Relaxed structures: HfZrSe3Te

Sheets with different numbers of layers were taken from layered HfZrSe3Te, stacked as in the bulk. Each sheet stands free in vacuum, and its atoms and in-plane lattice relaxed.

HfZrSe3Te (C2/m), relaxed in HSE06+D3 (VASP):
{"group": "C2/m", "cell": {"a": 13.1, "b": 7.615, "c": 9.139, "beta": 133.92}, "sites": [["Hf", "4e", 0.25, 0.25, 0], ["Se", "4i", 0.2184, 0.5, 0.1701], ["Se", "8j", 0.0286, 0.2507, 0.323], ["Te", "4i", 0.1964, 0, 0.1743], ["Zr", "2c", 0, 0, 0.5], ["Zr", "2d", 0, 0.5, 0.5]]}

A sheet of HfZrSe3Te (C2/m), 1 layer, relaxed in HSE06+D3 (VASP):
12
Lattice="7.6235 -0.0044 0 -3.8026 6.6074 0 0 0 16.7456" pbc="T T F"
Te -2.775 6.012 6.517
Se -0.841 2.696 6.843
Se 1.064 5.989 6.843
Se 2.927 2.714 6.851
Hf 1.043 1.6 8.373
Zr 4.854 1.598 8.373
Zr -0.859 4.904 8.373
Hf 2.953 4.902 8.373
Se 2.926 0.504 9.903
Se 6.782 0.482 9.895
Se 4.842 3.815 9.903
Te 1.057 3.795 10.228

A sheet of HfZrSe3Te (C2/m), 1 layer, relaxed in rVV10 (our DFT code):
12
Lattice="7.7383 -0.0048 0 -3.8602 6.7067 0 0 0 16.7456" pbc="T T F"
Te -2.816 6.102 6.491
Se -0.856 2.738 6.821
Se 2.973 2.753 6.826
Se 1.077 6.08 6.821
Hf 1.058 1.624 8.373
Zr 4.927 1.622 8.373
Zr -0.872 4.978 8.373
Hf 2.997 4.975 8.373
Se 2.973 0.51 9.925
Se 6.882 0.491 9.92
Se 4.917 3.871 9.925
Te 1.072 3.853 10.254

A sheet of HfZrSe3Te (C2/m), 1 layer, relaxed in r2SCAN+D3(BJ) (our DFT code):
12
Lattice="7.6693 -0.0047 0 -3.8257 6.6469 0 0 0 16.7456" pbc="T T F"
Te -2.792 6.049 6.519
Se -0.846 2.713 6.849
Se 1.07 6.024 6.849
Se 2.944 2.73 6.855
Hf 1.049 1.61 8.373
Zr 4.883 1.607 8.373
Zr -0.864 4.933 8.373
Hf 2.971 4.931 8.373
Se 2.944 0.506 9.897
Se 6.823 0.485 9.89
Se 4.871 3.838 9.897
Te 1.064 3.817 10.226

A sheet of HfZrSe3Te (C2/m), 2 layers, relaxed in HSE06+D3 (VASP):
24
Lattice="7.6127 -0.0053 0 -3.798 6.5976 0 0 0 23.1894" pbc="T T F"
Te -2.763 5.999 6.458
Se -0.835 2.681 6.788
Se 2.933 2.703 6.802
Se 1.075 5.98 6.788
Hf 1.049 1.594 8.323
Zr 4.861 1.587 8.325
Zr -0.857 4.896 8.309
Hf 2.956 4.888 8.323
Se 2.929 0.491 9.853
Se 6.782 0.475 9.852
Se 4.848 3.809 9.853
Te 1.058 3.788 10.159
Te 3.105 2.603 13.03
Se -0.685 2.582 13.337
Se -2.619 5.915 13.337
Se 1.235 5.899 13.337
Hf 1.208 1.502 14.866
Zr 5.021 1.494 14.881
Zr -0.697 4.803 14.864
Hf 3.114 4.797 14.866
Se 3.089 0.41 16.401
Se 1.23 3.688 16.387
Se 4.998 3.71 16.401
Te 6.927 0.392 16.732

A sheet of HfZrSe3Te (C2/m), 2 layers, relaxed in rVV10 (our DFT code):
24
Lattice="7.7178 0.0062 0 -3.8404 6.6944 0 0 0 23.1894" pbc="T T F"
Te -2.785 6.084 6.46
Se -0.847 2.708 6.81
Se 2.968 2.755 6.832
Se 1.108 6.086 6.81
Zr -0.922 5.006 8.342
Hf 1.063 1.644 8.375
Zr 4.956 1.604 8.374
Hf 2.982 4.959 8.375
Se 2.974 0.482 9.93
Se 6.867 0.499 9.945
Se 4.941 3.882 9.93
Te 1.088 3.843 10.228
Te 3.143 2.654 12.962
Se -2.636 5.998 13.244
Se -0.711 2.614 13.259
Se 1.257 6.014 13.259
Hf 1.249 1.537 14.814
Zr 5.153 1.49 14.847
Zr -0.726 4.892 14.815
Hf 3.167 4.852 14.814
Se 3.123 0.411 16.38
Se 1.263 3.741 16.357
Se 5.078 3.788 16.38
Te 7.016 0.412 16.729

A sheet of HfZrSe3Te (C2/m), 2 layers, relaxed in r2SCAN+D3(BJ) (our DFT code):
24
Lattice="7.6537 -0.0036 0 -3.817 6.6339 0 0 0 23.1894" pbc="T T F"
Te -2.77 6.028 6.498
Se -0.838 2.686 6.842
Se 1.09 6.018 6.842
Se 2.949 2.719 6.859
Hf 1.054 1.613 8.372
Zr 4.899 1.59 8.379
Zr -0.888 4.939 8.35
Hf 2.964 4.913 8.372
Se 2.945 0.484 9.899
Se 6.819 0.479 9.906
Se 4.885 3.836 9.899
Te 1.072 3.805 10.196
Te 3.115 2.622 12.993
Se -0.698 2.592 13.29
Se -2.632 5.948 13.283
Se 1.242 5.944 13.29
Hf 1.224 1.515 14.818
Zr 5.075 1.488 14.839
Zr -0.712 4.837 14.81
Hf 3.133 4.815 14.818
Se 3.097 0.409 16.347
Se 1.238 3.709 16.33
Se 5.025 3.741 16.347
Te 6.958 0.399 16.691

A sheet of HfZrSe3Te (C2/m), 3 layers, relaxed in HSE06+D3 (VASP):
36
Lattice="7.6135 -0.0043 0 -3.7976 6.5988 0 0 0 29.6332" pbc="T T F"
Te -2.775 6.007 6.384
Se -0.845 2.687 6.714
Se 2.924 2.709 6.729
Se 1.065 5.988 6.714
Hf 1.04 1.598 8.25
Zr -0.863 4.901 8.234
Hf 2.949 4.897 8.25
Zr 4.85 1.595 8.252
Se 2.919 0.497 9.779
Se 6.774 0.482 9.779
Se 4.839 3.816 9.779
Te 1.048 3.795 10.084
Te 3.113 2.6 12.973
Se -0.673 2.583 13.284
Se -2.608 5.91 13.291
Se 1.241 5.89 13.284
Hf 1.216 1.497 14.817
Zr 5.022 1.495 14.817
Zr -0.683 4.797 14.817
Hf 3.124 4.795 14.817
Se 3.104 0.411 16.349
Se 1.241 3.683 16.342
Se 5.006 3.699 16.349
Te 6.932 0.39 16.66
Te -2.414 5.798 19.549
Se -0.488 2.497 19.855
Se 3.271 2.509 19.854
Se 1.408 5.773 19.855
Hf 1.391 1.397 21.383
Zr 5.195 1.395 21.382
Zr -0.503 4.692 21.399
Hf 3.298 4.692 21.383
Se 3.276 0.307 22.919
Se 7.121 0.281 22.904
Se 5.182 3.601 22.919
Te 1.409 3.586 23.25

A sheet of HfZrSe3Te (C2/m), 3 layers, relaxed in rVV10 (our DFT code):
36
Lattice="7.7164 0.0031 0 -3.8424 6.6917 0 0 0 29.6332" pbc="T T F"
Te -2.775 6.074 6.453
Se -0.839 2.701 6.803
Se 2.974 2.747 6.825
Se 1.114 6.076 6.803
Zr -0.92 5.001 8.341
Hf 1.071 1.64 8.37
Zr 4.967 1.594 8.367
Hf 2.986 4.949 8.37
Se 2.982 0.477 9.927
Se 6.873 0.491 9.941
Se 4.946 3.872 9.927
Te 1.096 3.834 10.224
Te 3.162 2.639 12.95
Se -0.684 2.622 13.253
Se -2.636 5.993 13.255
Se 1.26 5.982 13.253
Hf 1.233 1.52 14.817
Zr 5.092 1.522 14.817
Zr -0.688 4.866 14.817
Hf 3.17 4.868 14.817
Se 3.151 0.419 16.38
Se 1.26 3.739 16.378
Se 5.081 3.754 16.38
Te 7.022 0.405 16.684
Te -2.471 5.898 19.409
Se -0.515 2.563 19.706
Se 3.311 2.553 19.692
Se 1.395 5.864 19.706
Hf 1.396 1.401 21.263
Zr 5.217 1.45 21.266
Zr -0.456 4.732 21.292
Hf 3.355 4.787 21.263
Se 3.306 0.339 22.83
Se 7.209 0.297 22.808
Se 5.227 3.66 22.83
Te 1.4 3.658 23.18

A sheet of HfZrSe3Te (C2/m), 3 layers, relaxed in r2SCAN+D3(BJ) (our DFT code):
36
Lattice="7.6542 -0.0035 0 -3.8171 6.6345 0 0 0 29.6332" pbc="T T F"
Te -2.77 6.028 6.508
Se -0.837 2.686 6.853
Se 2.952 2.717 6.87
Se 1.092 6.018 6.853
Hf 1.056 1.61 8.382
Zr 4.901 1.59 8.39
Zr -0.884 4.937 8.36
Hf 2.967 4.913 8.382
Se 2.947 0.482 9.909
Se 6.823 0.478 9.917
Se 4.887 3.835 9.909
Te 1.072 3.805 10.202
Te 3.131 2.614 12.983
Se -0.677 2.597 13.287
Se -2.621 5.942 13.291
Se 1.248 5.924 13.287
Hf 1.222 1.506 14.817
Zr 5.049 1.504 14.817
Zr -0.686 4.823 14.817
Hf 3.141 4.821 14.817
Se 3.121 0.414 16.346
Se 1.248 3.703 16.342
Se 5.033 3.718 16.346
Te 6.968 0.394 16.65
Te -2.445 5.84 19.431
Se -0.503 2.529 19.724
Se 3.276 2.53 19.716
Se 1.394 5.807 19.724
Zr 5.198 1.418 21.244
Hf 1.388 1.401 21.251
Zr -0.489 4.709 21.274
Hf 3.314 4.729 21.251
Se 3.281 0.325 22.78
Se 7.146 0.29 22.763
Se 5.19 3.624 22.78
Te 1.397 3.617 23.125
